Computed properties of HfW2MoN2 (P4mm)

HfW2MoN2 was derived from HfW2CrN2 (P4mm; itself made from NbCrN by substitution) by replacing Cr by Mo.

The geometry is from LDA (VASP, 520 eV cutoff) under symmetry constraints. Values from the machine-learned potential SevenNet-0 follow a separate relaxation.

Computing times, on virtual CPUs of a shared server
Method | k-points | One run
LDA (VASP) | 12×12×5 | 2.4 min on 2 CPUs
rSCAN (VASP) | 12×12×5 | 8.2 min on 2 CPUs
SevenNet-0 | n/a | under 1 s on 1 CPU
One run is the wall time to compute the 6-atom cell from scratch, at fixed geometry with those k-points, plus any analysis of its bands, orbitals and charges, which differs between methods.

The density of states is a broadened average over interpolated bands, and can be 20% or more from the value at the Fermi level itself.

Tetragonal, P4mm (No. 99), with a = 3.072 Å, c = 7.719 Å
N 1a (0, 0, 0.130), 1b (1/2, 1/2, 0.881)
Mo 1a (0, 0, 0.396)
Hf 1a (0, 0, 0.839)
W 1b (1/2, 1/2, 0.593), 1b (1/2, 1/2, 0.161)

Method | Formation energy (eV/atom) | Volume per atom (Å³) | Bulk modulus (GPa) | Density of states at E_F (states/eV per atom)
LDA | −0.897 | 12.14 | n/a | 0.33
SevenNet-0 | −0.580 | 12.65 | 273 | n/a

It has no band gap in LDA, and the states at the Fermi level are mainly W d.

At 0 K, SevenNet-0 finds no imaginary vibration in a supercell of 24 atoms.